Relaxed structures: LaGa6Al

One point defect at a time was put into LaGa6Al: Al vacancy; H interstitial. The perfect cell has 32 atoms. Its lattice was held, and the atoms relaxed.

LaGa6Al (P4/mmm), relaxed in PBEsol:
{"group": "P4/mmm", "cell": {"a": 4.642, "c": 7.279}, "sites": [["Al", "1b", 0, 0, 0.5], ["Ga", "2h", 0.5, 0.5, 0.1662], ["Ga", "4i", 0, 0.5, 0.3218], ["La", "1a", 0, 0, 0]]}

A neutral Al vacancy in LaGa6Al (P4/mmm), 32-atom cell, relaxed in PBEsol:
{"group": "I4/mmm", "cell": {"a": 9.284, "c": 14.558}, "sites": [["Al", "2b", 0, 0, 0.5], ["Al", "4c", 0, 0.5, 0], ["Ga", "16m", 0.2481, 0.2481, 0.1663], ["Ga", "16n", 0, 0.2274, 0.0856], ["Ga", "16n", 0, 0.2542, 0.4111], ["La", "4d", 0, 0.5, 0.25], ["La", "4e", 0, 0, 0.258]]}

A neutral Al vacancy in LaGa6Al (P4/mmm), 32-atom cell, relaxed in r2SCAN:
{"group": "I4/mmm", "cell": {"a": 9.338, "c": 14.657}, "sites": [["Al", "2b", 0, 0, 0.5], ["Al", "4c", 0, 0.5, 0], ["Ga", "16m", 0.2479, 0.2479, 0.1663], ["Ga", "16n", 0, 0.2305, 0.0851], ["Ga", "16n", 0, 0.2542, 0.412], ["La", "4d", 0, 0.5, 0.25], ["La", "4e", 0, 0, 0.2581]]}

A neutral H interstitial in LaGa6Al (P4/mmm), 32-atom cell, relaxed in PBEsol:
33
Lattice="0 9.2842 0 -9.2842 0 0 4.6421 -4.6421 7.2788" pbc="T T T"
La -9.136 4.697 0
La -4.65 4.697 0
Ga -2.251 2.383 1.201
Ga -6.893 6.839 1.227
Ga -2.251 6.992 1.202
Ga -6.893 2.127 1.253
Ga -2.251 0.041 2.303
Ga -4.574 2.43 2.342
Ga 0.073 2.43 2.342
Ga -2.251 4.685 2.338
Ga -4.565 7.04 2.345
Ga 0.064 7.04 2.345
Ga -6.893 -0.174 2.364
Ga -6.893 4.521 2.379
Al -4.571 0.09 3.614
Al 0.069 0.09 3.614
Al -4.574 4.733 3.663
Al 0.073 4.733 3.663
Ga -4.556 -2.212 4.94
Ga 0.055 -2.212 4.94
Ga -2.251 -0.064 4.891
Ga 2.391 0.013 4.942
Ga -4.573 2.399 4.935
Ga 0.072 2.399 4.935
Ga -2.251 4.525 4.924
Ga 2.391 4.648 4.967
Ga -2.251 -2.45 6.071
Ga 2.391 -2.294 6.063
Ga -2.251 2.244 6.067
Ga 2.391 2.318 6.071
H -2.251 -0.567 7.244
La -4.573 -4.576 7.278
La 0.071 -4.576 7.278

A neutral H interstitial in LaGa6Al (P4/mmm), 32-atom cell, relaxed in r2SCAN:
33
Lattice="0 9.3384 0 -9.3384 0 0 4.6692 -4.6692 7.3283" pbc="T T T"
La -9.262 0.06 0
La -4.604 0.06 0
La -9.165 4.717 0.005
La -4.701 4.717 0.005
Ga -2.264 2.381 1.21
Ga -6.933 6.93 1.236
Ga -2.264 7.009 1.214
Ga -6.933 2.183 1.26
Ga -2.264 0.024 2.32
Ga -6.933 -0.126 2.395
Ga -4.6 2.43 2.372
Ga 0.072 2.43 2.372
Ga -6.933 4.6 2.422
Ga -2.264 4.691 2.362
Ga -4.589 7.067 2.376
Ga 0.062 7.067 2.376
Al -4.596 0.073 3.642
Al 0.068 0.073 3.642
Al -4.6 4.744 3.692
Al 0.072 4.744 3.692
Ga -2.264 -0.024 4.899
Ga -2.264 4.568 4.942
Ga -4.581 -2.236 4.966
Ga 0.053 -2.236 4.966
Ga 2.405 0.007 4.97
Ga -4.603 2.399 4.961
Ga 0.075 2.399 4.961
Ga 2.405 4.669 5
Ga -2.264 -2.458 6.109
Ga 2.405 -2.309 6.106
Ga -2.264 2.287 6.109
Ga 2.405 2.321 6.116
H -2.264 -0.555 7.226
